Crystal record: Mo2Ni3Ag3 (Amm2)

This crystal was modelled from Mo2Ru3Ag3 (Amm2; itself made from WRu3 by substitution) by replacing Ru by Ni.

We optimised the atoms and lattice with plane-wave PBEsol in Quantum ESPRESSO, keeping the symmetry. We then ran MS2 (VASP) on the result. For comparison we relaxed it with the machine-learned potential PET-OMat-S.

Computing times, on virtual CPUs of a shared server
Method | k-points | One run
PBEsol (Quantum ESPRESSO) | 9×8×8 | 2.5 min on 16 CPUs
MS2 (VASP) | 9×8×8 | not given
PET-OMat-S | n/a | under 1 s on 1 CPU
One run is the wall time to compute the 8-atom cell from scratch, at fixed geometry with those k-points, plus any analysis of its bands, orbitals and charges, which differs between methods.

A machine-learned potential finds that this structure, once disturbed, distorts and gains at least 143 meV per atom. The density of states is a broadened average over interpolated bands, and can be 20% or more from the value at the Fermi level itself. The properties listed below are for a state with no moment on Ni.

The crystal is orthorhombic (Amm2). Its primitive cell in fractional coordinates:
a, b, c = 4.246, 5.651, 5.651 Å; α, β, γ = 57.12°, 90°, 90°
Mo 0 0.3289 0.3289
Mo 0.5 0.7185 0.7185
Ni 0.5 0.6347 0.1819
Ni 0.5 0.1819 0.6347
Ni 0 0.84 0.84
Ag 0.5 0.1501 0.1501
Ag 0 0.3303 0.8156
Ag 0 0.8156 0.3303

Property | Method and value
Formation energy (eV/atom) | PBEsol gives 0.470, PET-OMat-S gives 0.485
Volume per atom (Å³) | PBEsol gives 14.23, PET-OMat-S gives 14.91
Density of states at E_F (states/eV per atom) | PBEsol gives 1.21, MS2 gives 1.10

It has no band gap in PBEsol, and the states at the Fermi level are mainly Mo d and Ni d.

At 0 K, PET-OMat-S finds it unstable, with imaginary vibration at the zone centre (down to 27i cm⁻¹). In PBEsol it is unstable against its elements.